Magnetic moments of Nd6Co2Sn (Immm)

The starting structure is Materials Project mp-1210166.

VASP relaxed the atoms and the lattice in PBE, with PBE PAW potentials (Co, Sn_d, Nd_3), a 520 eV cutoff, Gaussian smearing of 0.1 eV and 4×4×4 k-points along the computed cell's own vectors. The spins are collinear and spin–orbit coupling is left out, so no moment has an orbital part. An atom's moment is the part within a sphere round it, so the atoms' moments needn't add up to the cell's.

Computing times, on virtual CPUs of a shared Intel Xeon server
Method | k-points | Work | Runs | Total CPU time
PBE (VASP) | 4×4×4 | 1 cell of 18 atoms, relaxed | 5 | 9.7 h
A total includes any relaxation, mostly from another method's geometry, and further runs for band edges, spin states, other properties or references, whose cells and meshes can differ.

The 4f electrons of Nd are frozen in the core, as in Nd³⁺, so no computed moment includes theirs. By Hund's rules the free ion has 3.27 μB, from spin and orbit together, and a crystal's field can lower that. The PBE formation energy is against the pure elements, each relaxed by the same method, and has no fitted corrections. In a test on known compounds, such values lay typically 0.05 eV per atom from measured enthalpies, and over 0.18 in one case of ten. It doesn't show whether the crystal is stable against other compounds.

The crystal is orthorhombic (Immm). Its 18-atom cell in POSCAR format:
Nd6Co2Sn
1.0
-4.8126 5.0431 5.1677
4.8126 -5.0431 5.1677
4.8126 5.0431 -5.1677
Co Sn Nd
4 2 12
Direct
0.3461 0 0.3461
0.6539 0 0.6539
0.109 0.609 0.5
0.891 0.391 0.5
0.5 0.5 0
0 0 0
0.4376 0.2338 0.2038
0.5624 0.7662 0.7962
0.0299 0.2338 0.7962
0.9701 0.7662 0.2038
0.184 0.2863 0.4703
0.816 0.7137 0.5297
0.184 0.7137 0.8977
0.816 0.2863 0.1023
0.3236 0.6389 0.3153
0.6764 0.3611 0.6847
0.3236 0.0083 0.6847
0.6764 0.9917 0.3153

Spin moments in μB, without the 4f electrons of Nd, in the same order of atoms:
PBE: 0.00 0.00 0.00 0.00 0.00 0.00 0.00 0.00 0.00 0.00 0.00 0.00 0.00 0.00 0.00 0.00 0.00 0.00

Property | Method and value
Net spin moment of the 18-atom cell, without the 4f electrons of Nd | PBE gives 0.00 μB
Formation energy | PBE gives −0.233 eV/atom
Volume | PBE gives 27.87 Å³ per atom

In PBE the state given has no atom with a moment of 0.1 μB or more, and no gap or one of under 0.1 eV. Its spins started with sizes of 2.5 μB on Co. The crystal was first relaxed from a start with parallel spins, and two other patterns of signs were then tried at that geometry. Both ended with much the same moments as the first. An order that wasn't tried may lie lower. The relaxation kept the symmetry of the atoms and their starting spins. Any distortions of under 0.02 Å were then averaged out.